Relaxed structures: Sn2GePb

Biaxial strain was applied to Sn2GePb in the (10-10) plane. Positive strain is tensile. Indices refer to the conventional cell of the ordered crystal (P-6m2). The atoms and the rest of the lattice relaxed, so that the only stress is the imposed one.

Sn2GePb (P-6m2), -1.6% biaxial strain in the (10-10) plane, relaxed in r2SCAN (VASP):
{"group": "Amm2", "cell": {"a": 14.825, "b": 4.461, "c": 7.946}, "sites": [["Ge", "4c", 0.1494, 0, 0.9995], ["Pb", "4c", 0.4008, 0, 0.6705], ["Sn", "4c", 0.0964, 0, 0.3303], ["Sn", "4c", 0.3264, 0, 0.9996]]}

Sn2GePb (P-6m2), -1.6% biaxial strain in the (10-10) plane, relaxed in PBEsol (VASP):
{"group": "Amm2", "cell": {"a": 14.807, "b": 4.435, "c": 7.912}, "sites": [["Ge", "4c", 0.1484, 0, 0.9997], ["Pb", "4c", 0.401, 0, 0.6708], ["Sn", "4c", 0.0962, 0, 0.3299], ["Sn", "4c", 0.3252, 0, 0.9997]]}

Sn2GePb (P-6m2), -0.8% biaxial strain in the (10-10) plane, relaxed in r2SCAN (VASP):
{"group": "Amm2", "cell": {"a": 14.945, "b": 4.498, "c": 7.899}, "sites": [["Ge", "4c", 0.1498, 0, 0.9994], ["Pb", "4c", 0.401, 0, 0.669], ["Sn", "4c", 0.0962, 0, 0.3315], ["Sn", "4c", 0.3261, 0, 0.0001]]}

Sn2GePb (P-6m2), -0.8% biaxial strain in the (10-10) plane, relaxed in PBEsol (VASP):
{"group": "Amm2", "cell": {"a": 14.927, "b": 4.471, "c": 7.86}, "sites": [["Ge", "4c", 0.1489, 0, 0.9999], ["Pb", "4c", 0.4013, 0, 0.6687], ["Sn", "4c", 0.0959, 0, 0.3317], ["Sn", "4c", 0.3249, 0, 0.9998]]}

Sn2GePb (P-6m2), +0.8% biaxial strain in the (10-10) plane, relaxed in r2SCAN (VASP):
{"group": "Amm2", "cell": {"a": 15.187, "b": 4.57, "c": 7.805}, "sites": [["Ge", "4c", 0.1503, 0, 0.9998], ["Pb", "4c", 0.4013, 0, 0.3353], ["Sn", "4c", 0.0957, 0, 0.6651], ["Sn", "4c", 0.3252, 0, 0.9997]]}

Sn2GePb (P-6m2), +0.8% biaxial strain in the (10-10) plane, relaxed in PBEsol (VASP):
{"group": "Amm2", "cell": {"a": 15.168, "b": 4.543, "c": 7.755}, "sites": [["Ge", "4c", 0.1496, 0, 0.0003], ["Pb", "4c", 0.4016, 0, 0.6645], ["Sn", "4c", 0.0954, 0, 0.3352], ["Sn", "4c", 0.3241, 0, 0.0001]]}

Sn2GePb (P-6m2), +1.6% biaxial strain in the (10-10) plane, relaxed in r2SCAN (VASP):
{"group": "Amm2", "cell": {"a": 15.307, "b": 4.606, "c": 7.759}, "sites": [["Ge", "4c", 0.1504, 0, 0.9995], ["Pb", "4c", 0.4014, 0, 0.3374], ["Sn", "4c", 0.0955, 0, 0.6634], ["Sn", "4c", 0.3247, 0, 0.9996]]}

Sn2GePb (P-6m2), +1.6% biaxial strain in the (10-10) plane, relaxed in PBEsol (VASP):
{"group": "Amm2", "cell": {"a": 15.289, "b": 4.579, "c": 7.707}, "sites": [["Ge", "4c", 0.1498, 0, 0.9993], ["Pb", "4c", 0.4017, 0, 0.3378], ["Sn", "4c", 0.0952, 0, 0.6629], ["Sn", "4c", 0.3236, 0, 0]]}

Sn2GePb (P-6m2), +1.6% biaxial strain in the (10-10) plane, other dimensions held, relaxed in r2SCAN (VASP):
{"group": "Amm2", "cell": {"a": 15.307, "b": 4.606, "c": 7.853}, "sites": [["Ge", "4c", 0.1505, 0, 0.9998], ["Pb", "4c", 0.4011, 0, 0.3355], ["Sn", "4c", 0.0957, 0, 0.665], ["Sn", "4c", 0.3251, 0, 0.9997]]}

Sn2GePb (P-6m2), +1.6% biaxial strain in the (10-10) plane, other dimensions held, relaxed in PBEsol (VASP):
{"group": "Amm2", "cell": {"a": 15.289, "b": 4.579, "c": 7.806}, "sites": [["Ge", "4c", 0.15, 0, 0.9995], ["Pb", "4c", 0.4014, 0, 0.3359], ["Sn", "4c", 0.0955, 0, 0.6645], ["Sn", "4c", 0.3241, 0, 0.0001]]}
